Relaxed structures: Ti3CoAl8

One point defect at a time was put into Ti3CoAl8: Al vacancy (site 3 of 5); Al vacancy (site 4 of 5). The perfect cell has 24 atoms. Its lattice was held, and the atoms relaxed.

Ti3CoAl8 (P2/m), relaxed in r2SCAN:
{"group": "P2/m", "cell": {"a": 5.539, "b": 3.904, "c": 8.656, "beta": 107.58}, "sites": [["Al", "1d", 0.5, 0, 0], ["Al", "1h", 0.5, 0.5, 0.5], ["Al", "2m", 0.1438, 0, 0.355], ["Al", "2n", 0.1624, 0.5, 0.8141], ["Al", "2n", 0.3207, 0.5, 0.1656], ["Co", "1f", 0, 0.5, 0.5], ["Ti", "1a", 0, 0, 0], ["Ti", "2m", 0.3604, 0, 0.6744]]}

Ti3CoAl8 (P2/m), relaxed in PBEsol:
{"group": "P2/m", "cell": {"a": 5.524, "b": 3.896, "c": 8.627, "beta": 107.44}, "sites": [["Al", "1d", 0.5, 0, 0], ["Al", "1h", 0.5, 0.5, 0.5], ["Al", "2m", 0.1425, 0, 0.3562], ["Al", "2n", 0.163, 0.5, 0.8135], ["Al", "2n", 0.3196, 0.5, 0.1653], ["Co", "1f", 0, 0.5, 0.5], ["Ti", "1a", 0, 0, 0], ["Ti", "2m", 0.3625, 0, 0.675]]}

Ti3CoAl8 (P2/m), relaxed in r2SCAN+rVV10:
{"group": "P2/m", "cell": {"a": 5.53, "b": 3.898, "c": 8.643, "beta": 107.6}, "sites": [["Al", "1d", 0.5, 0, 0], ["Al", "1h", 0.5, 0.5, 0.5], ["Al", "2m", 0.144, 0, 0.3548], ["Al", "2n", 0.1624, 0.5, 0.8142], ["Al", "2n", 0.3208, 0.5, 0.1656], ["Co", "1f", 0, 0.5, 0.5], ["Ti", "1a", 0, 0, 0], ["Ti", "2m", 0.36, 0, 0.6743]]}

A neutral Al vacancy (site 3 of 5) in Ti3CoAl8 (P2/m), 24-atom cell, relaxed in r2SCAN:
{"group": "C2/m", "cell": {"a": 11.078, "b": 7.808, "c": 8.656, "beta": 107.58}, "sites": [["Al", "2a", 0, 0, 0], ["Al", "4h", 0, 0.2497, 0.5], ["Al", "4i", 0.1747, 0, 0.651], ["Al", "4i", 0.1759, 0.5, 0.6549], ["Al", "8j", 0.0846, 0.2587, 0.8401], ["Al", "8j", 0.1698, 0.2545, 0.1814], ["Co", "4f", 0.25, 0.25, 0.5], ["Ti", "4i", 0.0741, 0, 0.3262], ["Ti", "4i", 0.078, 0.5, 0.3338], ["Ti", "4i", 0.2443, 0, 0.9976]]}

A neutral Al vacancy (site 3 of 5) in Ti3CoAl8 (P2/m), 24-atom cell, relaxed in PBEsol:
{"group": "C2/m", "cell": {"a": 11.047, "b": 7.793, "c": 8.627, "beta": 107.44}, "sites": [["Al", "2a", 0, 0, 0], ["Al", "4h", 0, 0.2498, 0.5], ["Al", "4i", 0.1749, 0, 0.6497], ["Al", "4i", 0.1768, 0.5, 0.654], ["Al", "8j", 0.0846, 0.2602, 0.8414], ["Al", "8j", 0.1696, 0.2551, 0.1819], ["Co", "4f", 0.25, 0.25, 0.5], ["Ti", "4i", 0.0729, 0, 0.3253], ["Ti", "4i", 0.0775, 0.5, 0.3341], ["Ti", "4i", 0.2437, 0, 0.9973]]}

A neutral Al vacancy (site 3 of 5) in Ti3CoAl8 (P2/m), 24-atom cell, relaxed in r2SCAN+rVV10:
{"group": "C2/m", "cell": {"a": 11.06, "b": 7.795, "c": 8.643, "beta": 107.6}, "sites": [["Al", "2a", 0, 0, 0], ["Al", "4h", 0, 0.2498, 0.5], ["Al", "4i", 0.1745, 0, 0.6511], ["Al", "4i", 0.1759, 0.5, 0.655], ["Al", "8j", 0.0844, 0.2589, 0.8402], ["Al", "8j", 0.1698, 0.2546, 0.1813], ["Co", "4f", 0.25, 0.25, 0.5], ["Ti", "4i", 0.0743, 0, 0.3263], ["Ti", "4i", 0.0783, 0.5, 0.3339], ["Ti", "4i", 0.2443, 0, 0.9975]]}

A neutral Al vacancy (site 4 of 5) in Ti3CoAl8 (P2/m), 24-atom cell, relaxed in r2SCAN:
{"group": "C2/m", "cell": {"a": 11.078, "b": 7.808, "c": 8.656, "beta": 107.58}, "sites": [["Al", "2d", 0, 0.5, 0.5], ["Al", "4g", 0, 0.2484, 0], ["Al", "4i", 0.0852, 0, 0.8285], ["Al", "4i", 0.0872, 0.5, 0.8335], ["Al", "4i", 0.1687, 0.5, 0.1789], ["Al", "4i", 0.1727, 0, 0.1901], ["Al", "8j", 0.1719, 0.2407, 0.6471], ["Co", "4i", 0.2335, 0.5, 0.4914], ["Ti", "4e", 0.25, 0.25, 0], ["Ti", "8j", 0.0764, 0.2508, 0.3304]]}

A neutral Al vacancy (site 4 of 5) in Ti3CoAl8 (P2/m), 24-atom cell, relaxed in PBEsol:
{"group": "C2/m", "cell": {"a": 11.047, "b": 7.793, "c": 8.627, "beta": 107.44}, "sites": [["Al", "2d", 0, 0.5, 0.5], ["Al", "4g", 0, 0.2476, 0], ["Al", "4i", 0.0853, 0, 0.8271], ["Al", "4i", 0.0881, 0.5, 0.8337], ["Al", "4i", 0.1682, 0.5, 0.1789], ["Al", "4i", 0.1727, 0, 0.1917], ["Al", "8j", 0.172, 0.2393, 0.6449], ["Co", "4i", 0.2332, 0.5, 0.4912], ["Ti", "4e", 0.25, 0.25, 0], ["Ti", "8j", 0.0752, 0.2516, 0.329]]}

A neutral Al vacancy (site 4 of 5) in Ti3CoAl8 (P2/m), 24-atom cell, relaxed in r2SCAN+rVV10:
{"group": "C2/m", "cell": {"a": 11.06, "b": 7.795, "c": 8.643, "beta": 107.6}, "sites": [["Al", "2d", 0, 0.5, 0.5], ["Al", "4g", 0, 0.2483, 0], ["Al", "4i", 0.085, 0, 0.8284], ["Al", "4i", 0.0871, 0.5, 0.8334], ["Al", "4i", 0.1687, 0.5, 0.1789], ["Al", "4i", 0.1729, 0, 0.1898], ["Al", "8j", 0.1716, 0.2405, 0.6472], ["Co", "4i", 0.2338, 0.5, 0.4917], ["Ti", "4e", 0.25, 0.25, 0], ["Ti", "8j", 0.0767, 0.2505, 0.3307]]}
